Relaxed structures: GeSi7

One point defect at a time was put into GeSi7: Si vacancy (site 3 of 7); Si interstitial. The perfect cell has 32 atoms. Its lattice was held, and the atoms relaxed.

GeSi7 (P3m1), relaxed in PBEsol (GPAW):
{"group": "P3m1", "cell": {"a": 3.852, "c": 12.72}, "sites": [["Ge", "1a", 0, 0, 0.2817], ["Si", "1a", 0, 0, 0.4716], ["Si", "1a", 0, 0, 0.7814], ["Si", "1a", 0, 0, 0.9677], ["Si", "1c", "2/3", "1/3", 0.0296], ["Si", "1c", "2/3", "1/3", 0.2154], ["Si", "1c", "2/3", "1/3", 0.533], ["Si", "1c", "2/3", "1/3", 0.7194]]}

A neutral Si vacancy (site 3 of 7) in GeSi7 (P3m1), 32-atom cell, relaxed in PBEsol (GPAW):
{"group": "P3m1", "cell": {"a": 7.703, "c": 12.72}, "sites": [["Ge", "1a", 0, 0, 0.3217], ["Ge", "3d", 0.5035, 0.007, 0.2684], ["Si", "1a", 0, 0, 0.7682], ["Si", "1a", 0, 0, 0.9575], ["Si", "1b", "1/3", "2/3", 0.0296], ["Si", "1b", "1/3", "2/3", 0.214], ["Si", "1b", "1/3", "2/3", 0.5368], ["Si", "1b", "1/3", "2/3", 0.7226], ["Si", "3d", 0.001, 0.5005, 0.7864], ["Si", "3d", 0.0161, 0.508, 0.4565], ["Si", "3d", 0.3056, 0.1528, 0.217], ["Si", "3d", 0.3269, 0.1634, 0.0301], ["Si", "3d", 0.3421, 0.1711, 0.7202], ["Si", "3d", 0.4327, 0.2163, 0.5422], ["Si", "3d", 0.5006, 0.0013, 0.9719]]}

A neutral Si interstitial in GeSi7 (P3m1), 32-atom cell, relaxed in PBEsol (GPAW):
{"group": "P3m1", "cell": {"a": 7.703, "c": 12.72}, "sites": [["Ge", "1b", "1/3", "2/3", 0.2956], ["Ge", "3d", 0.3355, 0.1678, 0.2853], ["Si", "1a", 0, 0, 0.1207], ["Si", "1b", "1/3", "2/3", 0.4844], ["Si", "1b", "1/3", "2/3", 0.7767], ["Si", "1b", "1/3", "2/3", 0.9597], ["Si", "1c", "2/3", "1/3", 0.0352], ["Si", "1c", "2/3", "1/3", 0.2187], ["Si", "1c", "2/3", "1/3", 0.5391], ["Si", "1c", "2/3", "1/3", 0.7272], ["Si", "3d", 0.1646, 0.3292, 0.7248], ["Si", "3d", 0.165, 0.33, 0.5388], ["Si", "3d", 0.17, 0.34, 0.2189], ["Si", "3d", 0.1729, 0.3457, 0.033], ["Si", "3d", 0.3329, 0.1664, 0.7889], ["Si", "3d", 0.3335, 0.1668, 0.476], ["Si", "3d", 0.3339, 0.167, 0.9758]]}
